Relaxed structures: Zr2CN

In Zr2CN, a fraction x of the Zr atoms was replaced by Hf. Every composition used one cell of 12 atoms with 6 of these sites, and the atoms and the lattice relaxed.

Hf2CN (C2/m), relaxed in LDA (VASP):
{"group": "C2/m", "cell": {"a": 12.049, "b": 3.158, "c": 7.661, "beta": 107.64}, "sites": [["C", "2a", 0, 0, 0], ["C", "4i", 0.1636, 0, 0.8268], ["Hf", "4i", 0.0313, 0, 0.3067], ["Hf", "4i", 0.1401, 0.5, 0.0287], ["Hf", "4i", 0.191, 0.5, 0.6398], ["N", "2d", 0, 0.5, 0.5], ["N", "4i", 0.1657, 0.5, 0.3366]]}
